SnPt4Se10 (C2/m)

The starting structure is that of PtSe2 (P-3m1), with 1/5 of the Pt replaced by Sn in one ordered arrangement.

Method
VASP relaxed the cell in PBE+D3(BJ), with PBE PAW potentials (Se, Sn_d, Pt), a 450 eV cutoff, Gaussian smearing of 0.1 eV.

Computing times, on virtual CPUs of a shared server
Method | k-points | One run
PBE+D3(BJ) (VASP) | 9×9×3 | 4.8 min on 6 CPUs
One run is the wall time to compute the 15-atom cell from scratch, at fixed geometry with those k-points, plus any analysis of its bands, orbitals and charges, which differs between methods.

The density of states is a broadened average over interpolated bands, and can be 20% or more from the value at the Fermi level itself.

Structure
The crystal is monoclinic (C2/m). Its primitive cell in extended XYZ format, in Å:
15
Lattice="5.9698 -1.9014 -0.4457 5.9698 1.9014 -0.4457 -1.9637 0 13.9072" pbc="T T T"
Se 7.312 0 5.117
Se 2.664 0 7.899
Se 2.777 0 2.715
Se 10.294 0 4.226
Se 10.354 0 -0.49
Se 5.976 0 2.015
Se 3.999 0 11
Se -0.378 0 13.506
Se -0.318 0 8.79
Se 7.199 0 10.301
Sn 4.988 0 6.508
Pt 9.354 0 8.985
Pt 0.621 0 4.031
Pt 8.134 0 0.722
Pt 1.841 0 12.294

Properties
Method | Formation energy (eV/atom) | Volume per atom (Å³) | Density of states within 0.4 eV of E_F (states/eV per atom)
PBE+D3(BJ) | −0.380 | 20.83 | 0.23

It has no band gap in PBE+D3(BJ), and the states at the Fermi level are mainly Se p and Pt d.